Computed properties of Sn4Pb2SiC (I-4)

Sn4Pb2SiC was modelled from Sn2GeSi (I-42d) by replacing Ge by Pb, then replacing 50% of the Si by C in an ordered pattern.

We optimised the atoms and lattice with plane-wave r2SCAN in our DFT code, keeping the symmetry. For comparison we relaxed it with PBEsol (our DFT code), the machine-learned potential SevenNet-l3i5 and the hybrid HSE06 (our DFT code).

Computing times, on virtual CPUs of a shared AMD EPYC server
Method | k-points | One run
r2SCAN (our DFT code) | 8×8×8 | 3.1 min on 1 CPU
PBEsol (our DFT code) | 8×8×8 | 1.7 min on 1 CPU
MS2 (VASP) | 8×8×8 | not given
HSE06 (our DFT code) | 7×7×7 | 54 s on 12 CPUs
SevenNet-l3i5 | n/a | under 1 s on 1 CPU
One run is the wall time to compute the 8-atom cell from scratch, at fixed geometry with those k-points, plus any analysis of its bands, orbitals and charges, which differs between methods.

The formation energy's elemental references include diamond-cubic C. HSE06 tends to make a metal's bands too wide and its moments too large, so a GGA is often nearer to measurement. The density of states is a broadened average over interpolated bands, and can be 20% or more from the value at the Fermi level itself.

The crystal is tetragonal (I-4). Its primitive cell in POSCAR format:
Sn4Pb2SiC
1.0
0 5.9317 -4.3822
0 5.9317 4.3822
4.3822 -5.9317 0
C Si Pb Sn
1 1 2 4
Direct
0.25 0.75 0.5
0.5 0.5 0
0.75 0.25 0.5
0 0 0
0.5487 0.6448 0.4642
0.3552 0.8194 0.9038
0.1806 0.0844 0.5358
0.9156 0.4513 0.0962

Property | r2SCAN | PBEsol | SevenNet-l3i5 | HSE06
Formation energy (eV/atom) | 0.404 | 0.427 | 0.497 | 0.450
Volume per atom (Å³) | 28.48 | 28.09 | 29.50 | 28.14
Bulk modulus (GPa) | n/a | 52 | 42 | n/a
Density of states within 0.4 eV of E_F (states/eV per atom) | 0.16 | 0.22 | n/a | n/a
Shear modulus (GPa) | n/a | 24 | 7 | n/a
Debye temperature from elasticity (K) | n/a | 203 | 117 | n/a

It has no band gap in r2SCAN, and the states at the Fermi level are mainly Sn p and Pb p.

At 0 K, r2SCAN finds no imaginary vibration at the zone centre. In r2SCAN it is unstable against its elements.